Relaxed structures: WNi7

One point defect at a time was put into WNi7: Ni vacancy (site 1 of 3); Ni vacancy (site 3 of 3); W-on-Ni antisite (site 3 of 3). The perfect cell has 24 atoms. Its lattice was held, and the atoms relaxed.

A neutral Ni vacancy (site 1 of 3) in WNi7 (P-6m2), 24-atom cell, relaxed in r2SCAN:
{"group": "R32", "cell": {"a": 8.673, "c": 12.189}, "sites": [["Ni", "6c", 0, 0, 0.1677], ["Ni", "9d", 0, 0.1656, 0], ["Ni", "9e", 0, 0.4963, 0.5], ["Ni", "18f", 0.0003, 0.1646, 0.3351], ["Ni", "18f", 0.0013, 0.4977, 0.1665], ["W", "9d", 0, 0.666, 0]]}

A neutral Ni vacancy (site 1 of 3) in WNi7 (P-6m2), 24-atom cell, relaxed in PBEsol:
{"group": "R32", "cell": {"a": 8.654, "c": 12.161}, "sites": [["Ni", "6c", 0, 0, 0.1677], ["Ni", "9d", 0, 0.1656, 0], ["Ni", "9e", 0, 0.4962, 0.5], ["Ni", "18f", 0.0003, 0.1646, 0.3352], ["Ni", "18f", 0.0014, 0.4978, 0.1665], ["W", "9d", 0, 0.6661, 0]]}

A neutral Ni vacancy (site 3 of 3) in WNi7 (P-6m2), 24-atom cell, relaxed in r2SCAN:
23
Lattice="-2.5037 -4.3366 4.0631 5.0074 0 4.0631 -2.5037 4.3366 4.0631" pbc="T T T"
Ni -1.242 -2.168 4.066
W -0.01 0.006 4.063
Ni 2.517 -0.015 4.062
Ni -1.236 2.187 4.073
Ni 1.257 2.159 4.06
Ni -1.225 -3.608 6.079
Ni 0.008 -1.472 6.11
Ni 2.482 -1.501 6.091
Ni -2.498 -1.449 6.095
Ni -3.75 0.729 6.097
Ni -1.28 0.747 6.092
Ni 1.262 0.726 6.108
Ni 3.72 0.735 6.097
Ni -2.502 2.881 6.081
Ni 0.037 2.938 6.098
Ni 2.502 2.883 6.092
W 2.471 -4.311 8.089
Ni 1.272 -2.187 8.109
Ni -2.478 -0.008 8.143
Ni 2.496 -0.023 8.116
Ni -1.232 2.164 8.128
Ni 1.244 2.173 8.126
W -0.038 0.016 8.163

A neutral Ni vacancy (site 3 of 3) in WNi7 (P-6m2), 24-atom cell, relaxed in PBEsol:
23
Lattice="-2.4981 -4.3268 4.0537 4.9962 0 4.0537 -2.4981 4.3268 4.0537" pbc="T T T"
Ni -1.24 -2.163 4.056
W -0.009 0.005 4.054
Ni 2.51 -0.013 4.051
Ni -1.234 2.181 4.063
Ni 1.253 2.156 4.051
Ni -1.221 -3.6 6.065
Ni 0.009 -1.47 6.096
Ni 2.478 -1.497 6.076
Ni -2.493 -1.445 6.081
Ni -3.739 0.727 6.082
Ni -1.275 0.745 6.079
Ni 1.259 0.723 6.094
Ni 3.714 0.731 6.082
Ni -2.495 2.875 6.067
Ni 0.038 2.929 6.085
Ni 2.497 2.874 6.079
W 2.465 -4.301 8.069
Ni 1.267 -2.18 8.091
Ni -2.475 -0.008 8.124
W -0.039 0.016 8.145
Ni 2.49 -0.022 8.098
Ni -1.231 2.16 8.11
Ni 1.24 2.168 8.107

A neutral W-on-Ni antisite (site 3 of 3) in WNi7 (P-6m2), 24-atom cell, relaxed in r2SCAN:
24
Lattice="-2.5037 -4.3366 4.0631 5.0074 0 4.0631 -2.5037 4.3366 4.0631" pbc="T T T"
Ni 1.214 0.755 2.054
Ni -1.264 -2.179 4.057
Ni -2.471 -0.014 4.065
W -0.002 0.001 4.063
Ni 2.487 -0.016 4.094
Ni -1.223 2.147 4.061
W -2.459 4.292 4.099
W 1.167 -3.565 6.095
Ni 2.486 -1.455 6.105
Ni -2.507 -1.444 6.095
Ni -0.047 -1.429 6.072
Ni -3.707 0.724 6.086
Ni -1.281 0.748 6.088
Ni 3.72 0.735 6.101
Ni 1.283 0.751 6.08
Ni -2.513 2.85 6.11
Ni 2.527 2.848 6.103
Ni 0 2.911 6.084
Ni -1.249 -2.153 8.132
Ni -2.495 -0.014 8.088
W 0.061 -0.017 8.09
Ni -1.247 2.191 8.095
Ni 1.242 2.174 8.126
Ni 1.269 -2.169 8.164

A neutral W-on-Ni antisite (site 3 of 3) in WNi7 (P-6m2), 24-atom cell, relaxed in PBEsol:
24
Lattice="-2.4981 -4.3268 4.0537 4.9962 0 4.0537 -2.4981 4.3268 4.0537" pbc="T T T"
Ni 1.212 0.752 2.049
Ni -1.26 -2.173 4.048
Ni -2.468 -0.013 4.056
W -0.003 0.002 4.054
Ni 2.484 -0.016 4.082
Ni -1.223 2.144 4.052
W -2.454 4.284 4.093
W 1.165 -3.557 6.081
Ni 2.482 -1.451 6.09
Ni -2.5 -1.441 6.081
Ni -0.045 -1.425 6.058
Ni -3.703 0.721 6.074
Ni -1.278 0.745 6.072
Ni 1.28 0.749 6.065
Ni 3.712 0.734 6.089
Ni -2.507 2.843 6.096
Ni 2.52 2.846 6.087
Ni -0.001 2.903 6.071
Ni 1.267 -2.165 8.144
Ni -1.246 -2.149 8.113
Ni -2.488 -0.015 8.071
W 0.059 -0.017 8.068
Ni -1.243 2.184 8.079
Ni 1.241 2.168 8.107
